BaSr2Sb2 (Cmc21)

This crystal was built from BaCa2As2 (Cmc21; itself made from Ba2CdAs2 by substitution) by replacing As by Sb, then replacing Ca by Sr.

We optimised the atoms and lattice with plane-wave PBEsol in VASP, keeping the symmetry. We then ran the hybrid HSE06@PBE (GPAW) on the result. For comparison we relaxed it with the machine-learned potential PET-OMat-S.

Computing times, on virtual CPUs of a shared server
Method | k-points | One run
PBEsol (VASP) | 6×4×6 | not given
HSE06@PBE (GPAW) | 4×3×4 | 14 min on 8 CPUs
PET-OMat-S | n/a | under 1 s on 1 CPU
One run is the wall time to compute the 10-atom cell from scratch, at fixed geometry with those k-points, plus any analysis of its bands, orbitals and charges, which differs between methods.

Orthorhombic, Cmc21 (No. 36), with a = 5.192 Å, b = 19.917 Å, c = 7.517 Å
Sr 4a (0, 0.1021, 0.958), 4a (0, 0.5244, 0.265)
Sb 4a (0, 0.0624, 0.532), 4a (0, 0.6812, 0.061)
Ba 4a (0, 0.3050, 0.050)

Property | PBEsol | HSE06@PBE | PET-OMat-S
Band gap (eV) | 0.27 | 0.86 | n/a
Formation energy (eV/atom) | −1.004 | n/a | −1.001
Volume per atom (Å³) | 38.87 | n/a | 41.47
Bulk modulus (GPa) | n/a | n/a | 24

At 0 K, PET-OMat-S finds no imaginary vibration in a supercell of 40 atoms.